Y3Ga2N5 (R-3m)

This crystal was modelled from Sc3Ga2N5 (R-3m; itself made from ScN by substitution) by replacing Sc by Y.

How was it computed?
The geometry is from PBE (VASP, 520 eV cutoff) under symmetry constraints. Values from the machine-learned potential MACE-MPA-0 follow a separate relaxation.

Computing times, on virtual CPUs of a shared server
Method | k-points | One run
PBE (VASP) | 9×9×9 | 4.2 min on 4 CPUs
MACE-MPA-0 | n/a | under 1 s on 1 CPU
One run is the wall time to compute the 10-atom cell from scratch, at fixed geometry with those k-points, plus any analysis of its bands, orbitals and charges, which differs between methods.

A machine-learned potential finds that this structure, once disturbed, distorts and gains at least 62 meV per atom.

Where are the atoms?
Trigonal, R-3m (No. 166, hexagonal axes), with a = 3.334 Å, c = 39.855 Å
N 6c (0, 0, 0.2028), 6c (0, 0, 0.3929), 3a (0, 0, 0)
Y 6c (0, 0, 0.0942), 3b (0, 0, 1/2)
Ga 6c (0, 0, 0.3031)

Y has 6 N at 2.37 to 2.41 Å; Ga has 6 N at 2.25 to 2.27 Å.

What does the calculation predict?
Property | PBE | MACE-MPA-0
Band gap (eV) | 0.57 | n/a
Formation energy (eV/atom) | −0.928 | −0.934
Volume per atom (Å³) | 12.79 | 12.81
Harmonic-mean electron mass (m_e) | 0.271 | n/a
Harmonic-mean hole mass (m_e) | 0.40 | n/a

In PBE the gap is indirect; the valence edge is mainly N p; the conduction edge is mainly Y d.

What is known of its stability?
At 0 K, MACE-MPA-0 finds it unstable against strain.